Relaxed structures: NiSnAs2

Films of NiSnAs2 with (11-20) faces were cut to different thicknesses. Each has the bulk's composition, and bare surfaces. Indices refer to the conventional cell of the ordered crystal (R3m). The in-plane lattice was held at the bulk's, and all atoms relaxed.

The (11-20) surface of NiSnAs2 (R3m), 6.0 Å film, relaxed in PBE (VASP):
12
Lattice="7.2016 -0.0002 0 -2.2087 6.5454 0 0 0 16.9883" pbc="T T F"
As 6.098 0.635 6.053
Sn -1.008 3.193 6.699
As 1.422 4.559 6.934
Ni 4.092 0.157 7.174
As 2.283 0.694 8.494
Ni 2.108 3.044 8.494
As 4.286 3.796 8.494
Sn 4.635 6.468 8.494
Ni 4.092 0.157 9.815
As 1.422 4.559 10.054
Sn -1.008 3.193 10.289
As 6.098 0.635 10.935

The (11-20) surface of NiSnAs2 (R3m), 8.0 Å film, relaxed in PBE (VASP):
16
Lattice="7.2016 -0.0002 0 -2.2087 6.5454 0 0 0 18.9825" pbc="T T F"
As 5.753 0.056 6.568
Sn -0.518 2.695 7.086
As 1.379 5.709 7.28
As 4.091 3.147 8.048
Ni 1.731 3.539 8.248
As 2.338 1.105 8.648
Ni 4.833 0.869 8.697
Sn 5.069 5.789 8.664
Sn 6.174 2.516 10.318
Ni 3.728 4.142 10.286
As 1.234 4.377 10.335
Ni 2.836 0.266 10.735
As 2.987 6.419 10.935
As 2.483 2.437 11.702
Sn -1.622 5.968 11.897
As 4.649 3.329 12.414
